Relaxed structures: Ga3AlO6

In Ga3AlO6, one Ga atom in 9 (site 2 of 3) was replaced by Si or Pb. All runs used one cell of 30 atoms, in which the atoms and the lattice relaxed.

Si substituting for Ga (site 2 of 3) in Ga3AlO6 (Cm), 1 in 9, relaxed in PBE:
30
Lattice="-1.3815 3.0276 5.6419 -4.8269 1.5234 -5.6664 -6.2115 -4.5553 -0.0128" pbc="T T T"
O -5.161 -0.023 -4.176
Al -9.517 -1.462 -3.905
O -7.669 -1.531 -3.233
O -9.687 0.002 -2.554
O -3.572 1.504 -2.312
Ga -7.738 -3.034 -1.779
Ga -7.779 0.015 -1.825
O -5.708 0.15 -1.435
O -5.699 2.885 -1.411
Ga -4.762 -1.508 -1.192
Si -4.795 1.512 -1.156
Ga -10.97 -0.016 -1.139
O -8.153 1.524 -0.653
O -8.063 -1.489 -0.63
O -1.827 -0.034 -0.63
O -4.379 1.512 0.461
O -4.372 -1.508 0.628
O -10.634 -0.006 0.709
Ga -7.616 1.509 1.139
Ga -7.578 -1.504 1.167
Ga -1.339 -0.008 1.167
O -6.535 0.015 1.427
O -6.55 -3.026 1.497
Al -4.684 -0.019 1.743
Al -4.689 3.002 1.751
O -9.054 -1.523 2.384
O -2.814 0.008 2.38
O -4.852 1.511 3.028
Ga -2.931 1.493 3.817
O -7.173 -0.015 4.17

Pb substituting for Ga (site 2 of 3) in Ga3AlO6 (Cm), 1 in 9, spin-polarized, relaxed in PBE:
30
Lattice="-1.4486 3.0248 5.7854 -4.7404 1.5949 -5.771 -6.2111 -4.6502 0.1126" pbc="T T T"
O -5.086 0.112 -4.274
Al -9.401 -1.508 -3.941
O -7.553 -1.494 -3.275
O -9.485 -3.021 -2.7
O -9.619 -0.012 -2.473
Ga -7.675 -3.096 -1.796
Ga -7.746 -0.041 -1.745
O -5.886 3.227 -1.564
O -5.86 -0.226 -1.499
Ga -10.975 0.001 -1.142
Pb -4.658 1.502 -1.091
Ga -4.767 -1.63 -1.013
O -8.143 -1.604 -0.553
O -1.973 0.063 -0.619
O -7.939 1.505 -0.525
O -10.534 0.003 0.658
O -4.406 -1.547 0.8
O -4.407 1.536 1.052
Ga -1.452 0.02 1.21
Ga -7.607 -1.573 1.268
Ga -7.529 1.547 1.309
O -6.575 -3.113 1.56
O -6.575 -0.041 1.602
Al -4.627 3.227 1.734
Al -4.714 -0.049 2.031
O -9.026 -1.552 2.556
O -2.82 -0.065 2.554
O -4.88 1.323 3.467
Ga -3.04 1.479 4.044
O -7.255 -0.084 4.385
